Relaxed structures: InBr3

Sheets with different numbers of (001) layers were taken from layered InBr3, stacked as in the bulk. Each sheet stands free in vacuum, and its atoms and in-plane lattice relaxed.

InBr3 (C2/m), relaxed in rev-vdW-DF2 (Quantum ESPRESSO):
{"group": "C2/m", "cell": {"a": 6.78, "b": 11.736, "c": 6.727, "beta": 109.11}, "sites": [["Br", "4i", 0.2326, 0, 0.2484], ["Br", "8j", 0.2476, 0.1727, 0.7549], ["In", "4g", 0, 0.1666, 0]]}

InBr3 (C2/m), relaxed in BEEF-vdW (VASP):
{"group": "C2/m", "cell": {"a": 6.956, "b": 12.033, "c": 7.095, "beta": 108.7}, "sites": [["Br", "4i", 0.222, 0, 0.2371], ["Br", "8j", 0.2473, 0.1763, 0.7663], ["In", "4g", 0, 0.1666, 0]]}

InBr3 (C2/m), relaxed in PBEsol+D3 (SIESTA):
{"group": "C2/m", "cell": {"a": 6.669, "b": 11.549, "c": 6.558, "beta": 109.4}, "sites": [["Br", "4i", 0.2418, 0, 0.2535], ["Br", "8j", 0.248, 0.1697, 0.7486], ["In", "4g", 0, 0.1668, 0]]}

A sheet of InBr3 (C2/m), 1 layer, relaxed in HSE06+D3 (VASP):
8
Lattice="6.7997 -0.002 0 -3.3981 5.8897 0 0 0 16.161" pbc="T T F"
Br 2.905 0.858 6.529
Br -0.708 2.945 6.529
Br 2.906 5.029 6.529
In 5.1 0.98 8.081
In -1.698 4.908 8.081
Br 0.496 0.858 9.632
Br 4.109 2.943 9.632
Br 0.497 5.03 9.632

A sheet of InBr3 (C2/m), 1 layer, relaxed in rev-vdW-DF2 (Quantum ESPRESSO):
8
Lattice="6.789 -0.0019 0 -3.3927 5.8805 0 0 0 16.161" pbc="T T F"
Br 2.88 0.89 6.512
Br -0.667 2.94 6.512
Br 2.882 4.988 6.512
In 5.092 0.979 8.081
In -1.696 4.9 8.081
Br 0.515 0.891 9.649
Br 4.064 2.939 9.649
Br 0.516 4.988 9.649

A sheet of InBr3 (C2/m), 1 layer, relaxed in BEEF-vdW (VASP):
8
Lattice="6.9466 -0.0021 0 -3.4715 6.017 0 0 0 16.161" pbc="T T F"
Br 2.968 0.874 6.499
Br -0.726 3.008 6.499
Br 2.97 5.14 6.499
In 5.21 1.001 8.081
In -1.735 5.014 8.081
Br 0.505 0.875 9.662
Br 4.201 3.007 9.662
Br 0.507 5.141 9.662

A sheet of InBr3 (C2/m), 1 layer, relaxed in PBEsol+D3 (SIESTA):
8
Lattice="6.6742 -0.002 0 -3.3354 5.781 0 0 0 16.161" pbc="T T F"
Br 2.811 0.912 6.511
Br -0.614 2.89 6.511
Br 2.812 4.867 6.511
In 5.006 0.962 8.081
In -1.667 4.817 8.081
Br 0.527 0.912 9.65
Br 3.953 2.889 9.65
Br 0.528 4.867 9.65

A sheet of InBr3 (C2/m), 2 layers, relaxed in HSE06+D3 (VASP):
16
Lattice="6.7939 -0.001 0 -3.3944 5.8852 0 0 0 22.487" pbc="T T F"
Br 2.898 0.856 6.392
Br -0.706 2.938 6.392
Br 2.903 5.024 6.39
In 5.095 0.977 7.943
In -1.698 4.901 7.943
Br 0.494 0.855 9.497
Br 4.094 2.938 9.485
Br 0.5 5.014 9.485
Br 4.993 1.03 13.002
Br 1.799 3.113 12.99
Br -1.602 4.839 13.002
In 3.992 2.99 14.544
In 0.597 4.952 14.544
Br 2.999 1.03 16.095
Br -0.605 3.112 16.095
Br 2.79 4.828 16.097

A sheet of InBr3 (C2/m), 2 layers, relaxed in rev-vdW-DF2 (Quantum ESPRESSO):
16
Lattice="6.78 -0.0002 0 -3.3867 5.8735 0 0 0 22.487" pbc="T T F"
Br 2.873 0.895 6.487
Br -0.659 2.936 6.487
Br 2.88 4.985 6.484
In 5.086 0.98 8.054
In -1.691 4.896 8.054
Br 0.516 0.893 9.634
Br 4.044 2.937 9.615
Br 0.524 4.97 9.615
Br 5.025 1.024 12.872
Br 1.773 3.068 12.853
Br -1.623 4.864 12.872
In 3.982 2.98 14.433
In 0.593 4.938 14.433
Br 2.948 1.025 16
Br -0.585 3.066 16
Br 2.802 4.849 16.003

A sheet of InBr3 (C2/m), 2 layers, relaxed in BEEF-vdW (VASP):
16
Lattice="6.9475 -0.0004 0 -3.4706 6.0186 0 0 0 22.487" pbc="T T F"
Br 2.966 0.874 6.289
Br -0.724 3.006 6.289
Br 2.972 5.144 6.287
In 5.211 1.001 7.87
In -1.735 5.015 7.87
Br 4.19 3.006 9.443
Br 0.511 5.132 9.443
Br 0.503 0.87 9.463
Br 5.102 1.052 13.044
Br 1.842 3.188 13.024
Br -1.637 4.946 13.044
In 4.081 3.057 14.617
In 0.609 5.063 14.617
Br 3.069 1.053 16.198
Br -0.621 3.184 16.198
Br 2.85 4.933 16.2

A sheet of InBr3 (C2/m), 2 layers, relaxed in PBEsol+D3 (SIESTA):
16
Lattice="6.6705 -0.0018 0 -3.3334 5.7779 0 0 0 22.487" pbc="T T F"
Br 2.807 0.913 6.575
Br -0.611 2.888 6.575
Br 2.811 4.866 6.575
In 5.003 0.963 8.145
In -1.665 4.815 8.145
Br 0.532 0.921 9.713
Br 3.936 2.888 9.701
Br 0.536 4.852 9.701
Br 4.985 1.005 12.786
Br 1.719 2.975 12.774
Br -1.619 4.821 12.786
In 3.918 2.931 14.342
In 0.582 4.858 14.342
Br 2.861 1.008 15.912
Br -0.556 2.982 15.912
Br 2.776 4.805 15.912

A sheet of InBr3 (C2/m), 3 layers, relaxed in HSE06+D3 (VASP):
24
Lattice="6.7936 -0.0004 0 -3.3937 5.8853 0 0 0 28.8129" pbc="T T F"
Br 2.9 0.86 6.295
Br -0.703 2.942 6.295
Br 2.905 5.028 6.293
In 5.096 0.981 7.846
In -1.696 4.905 7.846
Br 0.496 0.859 9.401
Br 4.095 2.942 9.387
Br 0.503 5.017 9.387
Br 4.993 1.026 12.867
Br 1.798 3.112 12.851
Br -1.605 4.838 12.867
In 3.99 2.988 14.406
In 0.596 4.949 14.406
Br 2.986 1.026 15.946
Br -0.603 3.099 15.946
Br 2.788 4.825 15.962
Br 0.69 1.194 19.412
Br 4.083 2.921 19.426
Br 0.491 4.996 19.426
In 2.883 1.071 20.967
In -0.512 3.033 20.967
Br 5.08 1.192 22.518
Br 1.681 2.909 22.52
Br -1.505 4.996 22.518

A sheet of InBr3 (C2/m), 3 layers, relaxed in rev-vdW-DF2 (Quantum ESPRESSO):
24
Lattice="6.78 -0.001 0 -3.3874 5.8732 0 0 0 28.8129" pbc="T T F"
Br 2.873 0.895 6.485
Br -0.659 2.936 6.485
Br 2.879 4.983 6.483
In 5.087 0.98 8.053
In -1.692 4.896 8.053
Br 0.516 0.894 9.632
Br 4.042 2.936 9.612
Br 0.524 4.968 9.612
Br 1.773 3.069 12.827
Br 5.03 1.023 12.85
Br -1.626 4.869 12.85
In 3.981 2.982 14.406
In 0.595 4.938 14.406
Br 2.933 1.024 15.963
Br -0.578 3.052 15.963
Br 2.803 4.851 15.986
Br 0.667 1.154 19.181
Br 4.052 2.952 19.201
Br 0.534 4.985 19.201
In 2.876 1.067 20.76
In -0.512 3.025 20.76
Br 5.091 1.152 22.328
Br 1.697 2.937 22.33
Br -1.545 4.985 22.328

A sheet of InBr3 (C2/m), 3 layers, relaxed in r2SCAN+D3(BJ) (VASP):
24
Lattice="6.7513 -0.0001 0 -3.3722 5.8487 0 0 0 28.8129" pbc="T T F"
Br 2.866 0.884 6.505
Br -0.666 2.924 6.505
Br 2.873 4.973 6.502
In 5.066 0.977 8.059
In -1.684 4.877 8.059
Br 0.508 0.879 9.624
Br 4.038 2.925 9.604
Br 0.517 4.959 9.604
Br 1.773 3.068 12.842
Br 4.996 1.02 12.864
Br -1.612 4.837 12.864
In 3.965 2.97 14.406
In 0.593 4.918 14.406
Br 2.934 1.02 15.949
Br -0.582 3.051 15.949
Br 2.785 4.82 15.971
Br 0.671 1.161 19.189
Br 4.04 2.929 19.209
Br 0.52 4.963 19.209
In 2.864 1.063 20.754
In -0.51 3.012 20.754
Br 5.063 1.156 22.308
Br 1.684 2.915 22.311
Br -1.528 4.964 22.308

A sheet of InBr3 (C2/m), 3 layers, relaxed in BEEF-vdW (VASP):
24
Lattice="6.9525 0.0001 0 -3.4726 6.0231 0 0 0 28.8129" pbc="T T F"
Br 2.968 0.877 6.141
Br -0.723 3.01 6.141
Br 2.976 5.15 6.139
In 5.216 1.005 7.72
In -1.735 5.02 7.72
Br 0.504 0.873 9.313
Br 4.193 3.01 9.29
Br 0.513 5.136 9.29
Br 5.11 1.05 12.84
Br 1.844 3.191 12.815
Br -1.642 4.952 12.84
In 4.083 3.059 14.406
In 0.611 5.065 14.406
Br 3.056 1.05 15.973
Br -0.616 3.172 15.973
Br 2.85 4.933 15.998
Br 0.709 1.228 19.5
Br 4.18 2.988 19.522
Br 0.5 5.114 19.522
In 2.95 1.096 21.093
In -0.524 3.104 21.093
Br 5.198 1.224 22.672
Br 1.718 2.974 22.674
Br -1.536 5.114 22.672

A sheet of InBr3 (C2/m), 3 layers, relaxed in PBEsol+D3 (SIESTA):
24
Lattice="6.6701 -0.0018 0 -3.3332 5.7776 0 0 0 28.8129" pbc="T T F"
Br 2.806 0.912 6.643
Br -0.612 2.886 6.643
Br 2.81 4.865 6.643
In 5.002 0.962 8.213
In -1.666 4.814 8.213
Br 0.531 0.919 9.781
Br 3.935 2.887 9.769
Br 0.535 4.851 9.769
Br 1.72 2.978 12.838
Br 4.986 1.004 12.851
Br -1.62 4.821 12.851
In 3.918 2.931 14.406
In 0.582 4.859 14.406
Br 2.848 1.008 15.962
Br -0.549 2.971 15.962
Br 2.78 4.813 15.975
Br 0.633 1.095 19.032
Br 3.966 2.939 19.044
Br 0.565 4.904 19.044
In 2.832 1.051 20.6
In -0.504 2.978 20.6
Br 5.028 1.101 22.17
Br 1.69 2.926 22.17
Br -1.558 4.906 22.17
